Relaxed structures: BeCd4Se3Te2

Hydrostatic pressure was applied to BeCd4Se3Te2. The atoms and the lattice relaxed at each pressure.

BeCd4Se3Te2 (Imm2), relaxed in HSE06:
{"group": "Imm2", "cell": {"a": 4.273, "b": 4.307, "c": 31.178}, "sites": [["Be", "2b", 0, 0.5, 0.3918], ["Cd", "2b", 0, 0.5, 0.2062], ["Cd", "2b", 0, 0.5, 0.6057], ["Cd", "2b", 0, 0.5, 0.8065], ["Cd", "2b", 0, 0.5, 0.9908], ["Se", "2a", 0, 0, 0.256], ["Se", "2a", 0, 0, 0.6556], ["Se", "2a", 0, 0, 0.8569], ["Te", "2a", 0, 0, 0.0478], ["Te", "2a", 0, 0, 0.4326]]}

BeCd4Se3Te2 (Imm2), at 1 GPa, relaxed in HSE06:
{"group": "Imm2", "cell": {"a": 4.241, "b": 4.277, "c": 31.019}, "sites": [["Be", "2b", 0, 0.5, 0.3917], ["Cd", "2b", 0, 0.5, 0.2063], ["Cd", "2b", 0, 0.5, 0.6057], ["Cd", "2b", 0, 0.5, 0.8066], ["Cd", "2b", 0, 0.5, 0.9908], ["Se", "2a", 0, 0, 0.256], ["Se", "2a", 0, 0, 0.6556], ["Se", "2a", 0, 0, 0.857], ["Te", "2a", 0, 0, 0.0478], ["Te", "2a", 0, 0, 0.4324]]}

BeCd4Se3Te2 (Imm2), at 1 GPa, relaxed in PBEsol:
{"group": "Imm2", "cell": {"a": 4.209, "b": 4.245, "c": 30.634}, "sites": [["Be", "2b", 0, 0.5, 0.3915], ["Cd", "2b", 0, 0.5, 0.2063], ["Cd", "2b", 0, 0.5, 0.6058], ["Cd", "2b", 0, 0.5, 0.8066], ["Cd", "2b", 0, 0.5, 0.9908], ["Se", "2a", 0, 0, 0.2561], ["Se", "2a", 0, 0, 0.6557], ["Se", "2a", 0, 0, 0.857], ["Te", "2a", 0, 0, 0.0478], ["Te", "2a", 0, 0, 0.4324]]}

BeCd4Se3Te2 (Imm2), at 1 GPa, relaxed in r2SCAN:
{"group": "Imm2", "cell": {"a": 4.244, "b": 4.28, "c": 30.973}, "sites": [["Be", "2a", 0, 0, 0.3915], ["Cd", "2a", 0, 0, 0.2063], ["Cd", "2a", 0, 0, 0.606], ["Cd", "2a", 0, 0, 0.8064], ["Cd", "2a", 0, 0, 0.9909], ["Se", "2b", 0, 0.5, 0.2559], ["Se", "2b", 0, 0.5, 0.6558], ["Se", "2b", 0, 0.5, 0.8566], ["Te", "2b", 0, 0.5, 0.048], ["Te", "2b", 0, 0.5, 0.4325]]}

BeCd4Se3Te2 (Imm2), at 2 GPa, relaxed in HSE06:
{"group": "Imm2", "cell": {"a": 4.212, "b": 4.25, "c": 30.878}, "sites": [["Be", "2b", 0, 0.5, 0.3917], ["Cd", "2b", 0, 0.5, 0.2063], ["Cd", "2b", 0, 0.5, 0.6057], ["Cd", "2b", 0, 0.5, 0.8067], ["Cd", "2b", 0, 0.5, 0.9907], ["Se", "2a", 0, 0, 0.2561], ["Se", "2a", 0, 0, 0.6556], ["Se", "2a", 0, 0, 0.8571], ["Te", "2a", 0, 0, 0.0477], ["Te", "2a", 0, 0, 0.4323]]}

BeCd4Se3Te2 (Imm2), at 2 GPa, relaxed in PBEsol:
{"group": "Imm2", "cell": {"a": 4.18, "b": 4.219, "c": 30.494}, "sites": [["Be", "2a", 0, 0, 0.3914], ["Cd", "2a", 0, 0, 0.2064], ["Cd", "2a", 0, 0, 0.6058], ["Cd", "2a", 0, 0, 0.8068], ["Cd", "2a", 0, 0, 0.9907], ["Se", "2b", 0, 0.5, 0.2561], ["Se", "2b", 0, 0.5, 0.6557], ["Se", "2b", 0, 0.5, 0.8572], ["Te", "2b", 0, 0.5, 0.0477], ["Te", "2b", 0, 0.5, 0.4322]]}

BeCd4Se3Te2 (Imm2), at 2 GPa, relaxed in r2SCAN:
{"group": "Imm2", "cell": {"a": 4.214, "b": 4.253, "c": 30.835}, "sites": [["Be", "2b", 0, 0.5, 0.3915], ["Cd", "2b", 0, 0.5, 0.2064], ["Cd", "2b", 0, 0.5, 0.606], ["Cd", "2b", 0, 0.5, 0.8065], ["Cd", "2b", 0, 0.5, 0.9908], ["Se", "2a", 0, 0, 0.256], ["Se", "2a", 0, 0, 0.6558], ["Se", "2a", 0, 0, 0.8568], ["Te", "2a", 0, 0, 0.0479], ["Te", "2a", 0, 0, 0.4324]]}

BeCd4Se3Te2 (Imm2), at 3 GPa, relaxed in HSE06:
{"group": "Imm2", "cell": {"a": 4.184, "b": 4.225, "c": 30.753}, "sites": [["Be", "2b", 0, 0.5, 0.3916], ["Cd", "2b", 0, 0.5, 0.2064], ["Cd", "2b", 0, 0.5, 0.6057], ["Cd", "2b", 0, 0.5, 0.8068], ["Cd", "2b", 0, 0.5, 0.9906], ["Se", "2a", 0, 0, 0.2561], ["Se", "2a", 0, 0, 0.6556], ["Se", "2a", 0, 0, 0.8572], ["Te", "2a", 0, 0, 0.0477], ["Te", "2a", 0, 0, 0.4322]]}

BeCd4Se3Te2 (Imm2), at 3 GPa, relaxed in PBEsol:
{"group": "Imm2", "cell": {"a": 4.154, "b": 4.195, "c": 30.37}, "sites": [["Be", "2a", 0, 0, 0.3914], ["Cd", "2a", 0, 0, 0.2064], ["Cd", "2a", 0, 0, 0.6058], ["Cd", "2a", 0, 0, 0.8069], ["Cd", "2a", 0, 0, 0.9906], ["Se", "2b", 0, 0.5, 0.2562], ["Se", "2b", 0, 0.5, 0.6557], ["Se", "2b", 0, 0.5, 0.8573], ["Te", "2b", 0, 0.5, 0.0477], ["Te", "2b", 0, 0.5, 0.4321]]}

BeCd4Se3Te2 (Imm2), at 3 GPa, relaxed in r2SCAN:
{"group": "Imm2", "cell": {"a": 4.187, "b": 4.228, "c": 30.712}, "sites": [["Be", "2a", 0, 0, 0.3914], ["Cd", "2a", 0, 0, 0.2064], ["Cd", "2a", 0, 0, 0.606], ["Cd", "2a", 0, 0, 0.8066], ["Cd", "2a", 0, 0, 0.9907], ["Se", "2b", 0, 0.5, 0.256], ["Se", "2b", 0, 0.5, 0.6558], ["Se", "2b", 0, 0.5, 0.8569], ["Te", "2b", 0, 0.5, 0.0478], ["Te", "2b", 0, 0.5, 0.4323]]}
